Relaxed structures: GeH3Cl

In GeH3Cl at 1 GPa, every Ge atom was replaced by Si, Sn or Pb. Each began in the structure of GeH3Cl, and the atoms and the lattice relaxed at 1 GPa within its symmetry.

SiH3Cl (Cmc21), at 1 GPa, relaxed in HSE06+D3 (VASP):
{"group": "Cmc2_1", "cell": {"a": 6.823, "b": 5.385, "c": 8.132}, "sites": [["Cl", "4a", 0, 0.3322, 0.6943], ["H", "4a", 0, 0.1724, 0.0829], ["H", "8b", 0.1785, 0.1205, 0.4087], ["Si", "4a", 0, 0.0743, 0.5053]]}

SiH3Cl (Cmc21), at 1 GPa, relaxed in rev-vdW-DF2 (VASP):
{"group": "Cmc2_1", "cell": {"a": 6.667, "b": 5.302, "c": 8.05}, "sites": [["Cl", "4a", 0, 0.3358, 0.6971], ["H", "4a", 0, 0.1814, 0.0852], ["H", "8b", 0.1845, 0.1188, 0.4068], ["Si", "4a", 0, 0.0694, 0.5041]]}

SiH3Cl (Cmc21), at 1 GPa, relaxed in r2SCAN+D3(BJ) (VASP):
{"group": "Cmc2_1", "cell": {"a": 6.601, "b": 5.318, "c": 8.066}, "sites": [["Cl", "4a", 0, 0.3344, 0.6938], ["H", "4a", 0, 0.1787, 0.0854], ["H", "8b", 0.1844, 0.1147, 0.4078], ["Si", "4a", 0, 0.0691, 0.5051]]}

SnH3Cl (Cmc21), at 1 GPa, relaxed in HSE06+D3 (VASP):
{"group": "Cmc2_1", "cell": {"a": 7.499, "b": 5.492, "c": 8.223}, "sites": [["Cl", "4a", 0, 0.3066, 0.7194], ["H", "4a", 0, 0.2328, 0.097], ["H", "8b", 0.1932, 0.1241, 0.4023], ["Sn", "4a", 0, 0.018, 0.4788]]}

SnH3Cl (Cmc21), at 1 GPa, relaxed in rev-vdW-DF2 (VASP):
{"group": "Cmc2_1", "cell": {"a": 7.348, "b": 5.438, "c": 8.186}, "sites": [["Cl", "4a", 0, 0.3179, 0.7203], ["H", "4a", 0, 0.2343, 0.1028], ["H", "8b", 0.1993, 0.1249, 0.4001], ["Sn", "4a", 0, 0.0147, 0.4766]]}

SnH3Cl (Cmc21), at 1 GPa, relaxed in r2SCAN+D3(BJ) (VASP):
{"group": "Cmc2_1", "cell": {"a": 7.354, "b": 5.426, "c": 8.159}, "sites": [["Cl", "4a", 0, 0.3127, 0.7203], ["H", "4a", 0, 0.234, 0.1009], ["H", "8b", 0.1975, 0.1252, 0.4014], ["Sn", "4a", 0, 0.0138, 0.4758]]}

PbH3Cl (Cmc21), at 1 GPa, relaxed in HSE06+D3 (VASP):
{"group": "Cmc2_1", "cell": {"a": 7.401, "b": 5.536, "c": 8.377}, "sites": [["Cl", "4a", 0, 0.326, 0.7195], ["H", "4a", 0, 0.2329, 0.105], ["H", "8b", 0.2009, 0.1201, 0.4001], ["Pb", "4a", 0, 0.0095, 0.4752]]}

PbH3Cl (Cmc21), at 1 GPa, relaxed in rev-vdW-DF2 (VASP):
{"group": "Cmc2_1", "cell": {"a": 7.225, "b": 5.506, "c": 8.331}, "sites": [["Cl", "4a", 0, 0.3393, 0.7197], ["H", "4a", 0, 0.2344, 0.1121], ["H", "8b", 0.2091, 0.1195, 0.3964], ["Pb", "4a", 0, 0.009, 0.4755]]}

PbH3Cl (Cmc21), at 1 GPa, relaxed in r2SCAN+D3(BJ) (VASP):
{"group": "Cmc2_1", "cell": {"a": 7.234, "b": 5.493, "c": 8.321}, "sites": [["Cl", "4a", 0, 0.3354, 0.7196], ["H", "4a", 0, 0.232, 0.1092], ["H", "8b", 0.2062, 0.1201, 0.3981], ["Pb", "4a", 0, 0.0092, 0.4749]]}
